Trigonal Lu2SnN from first principles

Lu2SnN was built from Y2SnN (R-3m) by replacing Y by Lu.

Structure relaxed by r2SCAN in a DFT program. Relaxed separately: PBEsol.

Computing times, on virtual CPUs of a shared AMD EPYC server
Method | k-points | One run
r2SCAN | 12×12×12 | 80 s on 1 CPU
PBEsol | 12×12×12 | 36 s on 1 CPU
r2SCAN+D3(BJ) | 12×12×12 | 46 s on 1 CPU
HSE06 | 10×10×10 | 48 s on 8 CPUs
One run is the wall time to compute the 4-atom cell from scratch, at fixed geometry with those k-points, plus any analysis of its bands, orbitals and charges, which differs between methods.

The plasma energy is the unscreened one, from the bands' slopes on the Fermi surface, which was sampled on a fine grid of its own, and not on the k-mesh. It is not the plasmon's energy, which is shifted by transitions between bands. Among metals that have been measured, Drude fits to optical data mostly come within 10% of such values for simple and noble metals. They are up to about 40% lower for transition metals and their compounds, and lower still for strongly correlated ones. The mean over directions is a root mean square, and can be far from the value in any one direction: here the values in the basal plane and along c differ by a factor of up to 2.1. The resistivity is only the part that phonons cause in a perfect, ordered crystal, by the Boltzmann equation with harmonic phonons and no thermal expansion. In tests, half of 74 compounds measured 1.1 to 2 times r2SCAN's value, or 1.2 to 2.1 times PBEsol's, in part from their defects. A quarter measured more, carbides often several times as much, and a few about a third less than was computed. The mean over directions is the inverse of the mean conductivity, and is near a polycrystal's value.

The crystal is trigonal (R-3m). Its primitive cell in extended XYZ format, in Å:
4
Lattice="-3.4419 0 0 1.721 -2.9808 0 1.721 0.9936 7.3963" pbc="T T T"
N 1.721 -0.994 3.698
Lu 0 0 4.965
Lu 0 -1.987 2.432
Sn 0 0 0

Method | Formation energy (eV/atom) | Volume per atom (Å³) | Resistivity from phonons at 300 K (mean over directions), in μΩ cm | Drude plasma energy (mean over directions), in eV
r2SCAN | −1.303 | 18.97 | 22.2 | 4.16
PBEsol | −1.277 | 18.51 | 16.9 | 4.20

It has no band gap in r2SCAN, and the states at the Fermi level are mainly Lu d. It has none in HSE06 either.

At 0 K, r2SCAN finds no imaginary vibration in a supercell of 256 atoms.